Relaxed structures: Zr2ZnAl

In Zr2ZnAl, every Zr atom was replaced by Sc or Hf. Each began in the structure of Zr2ZnAl, and the atoms and the lattice relaxed within its symmetry.

Zr2ZnAl (Pmmm), relaxed in PBEsol (our DFT code):
{"group": "Pmmm", "cell": {"a": 3.021, "b": 3.998, "c": 6.048}, "sites": [["Al", "1h", 0.5, 0.5, 0.5], ["Zn", "1f", 0.5, 0.5, 0], ["Zr", "2q", 0, 0, 0.2469]]}

Zr2ZnAl (Pmmm), relaxed in LDA (VASP):
{"group": "Pmmm", "cell": {"a": 3.001, "b": 3.971, "c": 5.979}, "sites": [["Al", "1h", 0.5, 0.5, 0.5], ["Zn", "1f", 0.5, 0.5, 0], ["Zr", "2q", 0, 0, 0.2464]]}

Zr2ZnAl (Pmmm), relaxed in GAM (VASP):
{"group": "Pmmm", "cell": {"a": 3.116, "b": 3.885, "c": 6.277}, "sites": [["Al", "1h", 0.5, 0.5, 0.5], ["Zn", "1f", 0.5, 0.5, 0], ["Zr", "2q", 0, 0, 0.2512]]}

Zr2ZnAl (Pmmm), relaxed in r2SCAN+D3(BJ)-ATM+SOC (our DFT code):
{"group": "Pmmm", "cell": {"a": 3.013, "b": 4.002, "c": 6.156}, "sites": [["Al", "1h", 0.5, 0.5, 0.5], ["Zn", "1f", 0.5, 0.5, 0], ["Zr", "2q", 0, 0, 0.2472]]}

Zr2ZnAl (Pmmm), relaxed in HSE12 (our DFT code):
{"group": "Pmmm", "cell": {"a": 3.018, "b": 3.973, "c": 6.292}, "sites": [["Al", "1h", 0.5, 0.5, 0.5], ["Zn", "1f", 0.5, 0.5, 0], ["Zr", "2q", 0, 0, 0.2494]]}

Zr2ZnAl (Pmmm), relaxed in HSE06 (our DFT code):
{"group": "Pmmm", "cell": {"a": 3.013, "b": 3.994, "c": 6.272}, "sites": [["Al", "1h", 0.5, 0.5, 0.5], ["Zn", "1f", 0.5, 0.5, 0], ["Zr", "2q", 0, 0, 0.2492]]}

Sc2ZnAl (P4/mmm), relaxed in r2SCAN (our DFT code):
{"group": "P4/mmm", "cell": {"a": 3.333, "c": 6.79}, "sites": [["Al", "1d", 0.5, 0.5, 0.5], ["Sc", "2g", 0, 0, 0.2417], ["Zn", "1c", 0.5, 0.5, 0]]}

Sc2ZnAl (P4/mmm), relaxed in GAM (VASP):
{"group": "P4/mmm", "cell": {"a": 3.336, "c": 6.814}, "sites": [["Al", "1d", 0.5, 0.5, 0.5], ["Sc", "2g", 0, 0, 0.2493], ["Zn", "1c", 0.5, 0.5, 0]]}

Sc2ZnAl (P4/mmm), relaxed in r2SCAN+D3(BJ)-ATM+SOC (our DFT code):
{"group": "P4/mmm", "cell": {"a": 3.317, "c": 6.758}, "sites": [["Al", "1d", 0.5, 0.5, 0.5], ["Sc", "2g", 0, 0, 0.2418], ["Zn", "1c", 0.5, 0.5, 0]]}

Sc2ZnAl (P4/mmm), relaxed in HSE12 (our DFT code):
{"group": "P4/mmm", "cell": {"a": 3.339, "c": 6.803}, "sites": [["Al", "1d", 0.5, 0.5, 0.5], ["Sc", "2g", 0, 0, 0.244], ["Zn", "1c", 0.5, 0.5, 0]]}

Sc2ZnAl (P4/mmm), relaxed in HSE06 (our DFT code):
{"group": "P4/mmm", "cell": {"a": 3.342, "c": 6.813}, "sites": [["Al", "1d", 0.5, 0.5, 0.5], ["Sc", "2g", 0, 0, 0.2438], ["Zn", "1c", 0.5, 0.5, 0]]}

Hf2ZnAl (Pmmm), relaxed in PBEsol (our DFT code):
{"group": "Pmmm", "cell": {"a": 2.992, "b": 3.968, "c": 5.996}, "sites": [["Al", "1h", 0.5, 0.5, 0.5], ["Hf", "2q", 0, 0, 0.2477], ["Zn", "1f", 0.5, 0.5, 0]]}

Hf2ZnAl (Pmmm), relaxed in LDA (VASP):
{"group": "Pmmm", "cell": {"a": 2.958, "b": 3.941, "c": 5.926}, "sites": [["Al", "1h", 0.5, 0.5, 0.5], ["Hf", "2q", 0, 0, 0.247], ["Zn", "1f", 0.5, 0.5, 0]]}

Hf2ZnAl (Pmmm), relaxed in GAM (VASP):
{"group": "Pmmm", "cell": {"a": 3.078, "b": 3.87, "c": 6.197}, "sites": [["Al", "1h", 0.5, 0.5, 0.5], ["Hf", "2q", 0, 0, 0.2512], ["Zn", "1f", 0.5, 0.5, 0]]}

Hf2ZnAl (Pmmm), relaxed in r2SCAN+D3(BJ)-ATM+SOC (our DFT code):
{"group": "Pmmm", "cell": {"a": 3.01, "b": 3.945, "c": 6.043}, "sites": [["Al", "1h", 0.5, 0.5, 0.5], ["Hf", "2q", 0, 0, 0.248], ["Zn", "1f", 0.5, 0.5, 0]]}

Hf2ZnAl (Pmmm), relaxed in HSE12 (our DFT code):
{"group": "Pmmm", "cell": {"a": 3.024, "b": 3.94, "c": 6.214}, "sites": [["Al", "1h", 0.5, 0.5, 0.5], ["Hf", "2q", 0, 0, 0.2498], ["Zn", "1f", 0.5, 0.5, 0]]}

Hf2ZnAl (Pmmm), relaxed in HSE06 (our DFT code):
{"group": "Pmmm", "cell": {"a": 3.03, "b": 3.956, "c": 6.177}, "sites": [["Al", "1h", 0.5, 0.5, 0.5], ["Hf", "2q", 0, 0, 0.2496], ["Zn", "1f", 0.5, 0.5, 0]]}
